Relaxed structures: TaRhTe4

Sheets with different numbers of (001) layers were taken from layered TaRhTe4, stacked as in the bulk. Indices refer to the conventional cell of the ordered crystal (Pmn21). Each sheet stands free in vacuum, and its atoms and in-plane lattice relaxed.

TaRhTe4 (Pmn21), relaxed in PBE+D3(BJ):
{"group": "Pmn2_1", "cell": {"a": 3.741, "b": 12.549, "c": 12.838}, "sites": [["Rh", "2a", 0, 0.5365, 0.9999], ["Rh", "2a", 0, 0.7549, 0.4907], ["Ta", "2a", 0, 0.0544, 0.0051], ["Ta", "2a", 0, 0.2693, 0.4913], ["Te", "2a", 0, 0.0666, 0.3886], ["Te", "2a", 0, 0.1915, 0.8472], ["Te", "2a", 0, 0.3475, 0.0959], ["Te", "2a", 0, 0.4122, 0.6448], ["Te", "2a", 0, 0.5658, 0.3933], ["Te", "2a", 0, 0.6759, 0.8418], ["Te", "2a", 0, 0.8512, 0.1114], ["Te", "2a", 0, 0.8907, 0.6538]]}

A sheet of TaRhTe4 (Pmn21), 1 layer, relaxed in PBE+D3(BJ):
12
Lattice="3.7234 0 0 0 12.4665 0 0 0 17.0045" pbc="T T F"
Te 1.862 8.429 6.48
Te 1.862 2.418 6.602
Te 0 11.646 6.977
Te 0 5.414 7.148
Ta 0 9.132 8.404
Rh 0 3.073 8.453
Rh 1.862 6.686 8.531
Ta 1.862 0.627 8.58
Te 1.862 4.346 9.836
Te 1.862 10.58 10.007
Te 0 7.342 10.382
Te 0 1.33 10.504

A sheet of TaRhTe4 (Pmn21), 2 layers, relaxed in PBE+D3(BJ):
24
Lattice="3.7295 0 0 0 12.4993 0 0 0 23.4279" pbc="T T F"
Te 1.865 2.426 6.534
Te 1.865 8.495 6.493
Te 0 11.677 6.996
Te 0 5.467 7.123
Rh 0 3.099 8.382
Ta 0 9.16 8.428
Ta 1.865 0.681 8.549
Rh 1.865 6.731 8.516
Te 1.865 4.365 9.752
Te 1.865 10.667 9.967
Te 0 7.354 10.388
Te 0 1.375 10.461
Te 0 4.033 12.918
Te 0 10.064 13.045
Te 1.865 0.785 13.49
Te 1.865 7.064 13.608
Ta 1.865 3.32 14.827
Rh 1.865 9.413 14.896
Rh 0 5.778 14.97
Ta 0 11.82 15.048
Te 0 8.124 16.27
Te 0 1.866 16.444
Te 1.865 5.099 16.812
Te 1.865 11.13 16.972
